Computed properties of NiAuPd3In (P-6m2)

NiAuPd3In was modelled from NiAuCu3In (P-6m2; itself made from Cu2In by substitution) by replacing Cu by Pd.

Method
Structure relaxed by r2SCAN in the program VASP. Also run on that structure: PBEsol+SOC (VASP) and RPA@r2SCAN (VASP). Relaxed separately: PBEsol (Quantum ESPRESSO).

Computing times, on virtual CPUs of a shared Intel Xeon server
Method | k-points | One run
r2SCAN (VASP) | 9×9×7 | not given
r2SCAN (GPAW) | 9×9×7 | 2.4 min on 8 CPUs
PBEsol (Quantum ESPRESSO) | 9×9×7 | not given
PBEsol+SOC (VASP) | 9×9×7 | not given
LAK (VASP) | 9×9×7 | not given
TM (VASP) | 9×9×7 | not given
RPA@r2SCAN (VASP) | n/a | not given
One run is the wall time to compute the 6-atom cell from scratch, at fixed geometry with those k-points, plus any analysis of its bands, orbitals and charges, which differs between methods. The RPA's time for a cell covers about twenty starts of its program, on the primitive cell and several k-meshes, which count as one run.

A machine-learned potential finds that this structure, once disturbed, distorts and gains at least 69 meV per atom. The properties listed below are for a state with no moment on Ni. The RPA's numerical error is about 5 meV per atom in a crystal with a clear gap and 15 in one without, or at times three times that, so it doesn't resolve smaller differences. Its formation energies count from magnetic elements whose own energies can be 0.1 to 0.2 eV per atom off. The density of states is a broadened average over interpolated bands, and can be 20% or more from the value at the Fermi level itself. A review of the runs doubts the density of states, as the average over energy may be far from the value at the Fermi level itself, and can even change the other way.

Properties
Property | Method and value
Formation energy (eV/atom) | r2SCAN gives −0.172, PBEsol gives −0.161, RPA@r2SCAN gives −0.205
Volume per atom (Å³) | r2SCAN gives 15.68, PBEsol gives 15.27
Density of states at E_F (states/eV per atom) | r2SCAN gives 0.41, PBEsol gives 0.49, PBEsol+SOC gives 0.52

It has no band gap in r2SCAN, and the states at the Fermi level are mainly Pd d and Ni d.

Stability
At 0 K, the machine-learned potential PET-OMat-S finds it unstable, with imaginary vibration at the zone centre (down to 55i cm⁻¹).

Structure
The crystal is hexagonal, P-6m2 (No. 187), with a = 4.493 Å, c = 5.381 Å. Its sites are Ni 1e (2/3, 1/3, 0); Pd 2g (0, 0, 0.248), 1d (1/3, 2/3, 1/2); In 1c (1/3, 2/3, 0); Au 1f (2/3, 1/3, 1/2).